Tetragonal VMoPd2Si4 from first principles

VMoPd2Si4 was built from TiMoPd2Si4 (Pm; itself made from TiSi by substitution) by replacing Ti by V.

The geometry is from PBEsol (VASP, 500 eV cutoff) under symmetry constraints. Single-point runs followed with LAK (VASP) and LDA (GPAW). Values from the machine-learned potential PET-OMat-S follow a separate relaxation.

Computing times, on virtual CPUs of a shared server
Method | k-points | One run
PBEsol (VASP) | 9×9×6 | not given
LDA (GPAW) | 9×9×6 | 5.5 min on 2 CPUs
LAK (VASP) | 9×9×6 | not given
PET-OMat-S | n/a | under 1 s on 1 CPU
One run is the wall time to compute the 8-atom cell from scratch, at fixed geometry with those k-points, plus any analysis of its bands, orbitals and charges, which differs between methods.

A machine-learned potential finds that this structure, once disturbed, distorts and gains at least 13 meV per atom. The density of states is a broadened average over interpolated bands, and can be 20% or more from the value at the Fermi level itself. The spins were started parallel, and another order may lie lower.

Property | Method and value
Formation energy (eV/atom) | PBEsol gives −0.425, PET-OMat-S gives −0.328
Spin moment per atom (μB) | PBEsol gives 0.09, LAK gives 0.17, LDA gives 0.04
Volume per atom (Å³) | PBEsol gives 13.31, PET-OMat-S gives 13.68
Bulk modulus (GPa) | PET-OMat-S gives 170
Density of states at E_F (states/eV per atom) | PBEsol gives 0.58, LAK gives 0.37, LDA gives 0.66

It has no band gap in PBEsol, and the states at the Fermi level are mainly V d and Mo d.

At 0 K, PET-OMat-S finds it unstable, with imaginary vibration in a supercell of 64 atoms (down to 114i cm⁻¹).

{"space_group": "P4/mmm (No. 123)", "abc_angstrom": [4.133, 4.133, 6.233], "angles": [90, 90, 90], "sites": [["Si", "4i", 0, 0.5, 0.2478], ["V", "1c", 0.5, 0.5, 0], ["Mo", "1d", 0.5, 0.5, 0.5], ["Pd", "1a", 0, 0, 0], ["Pd", "1b", 0, 0, 0.5]]}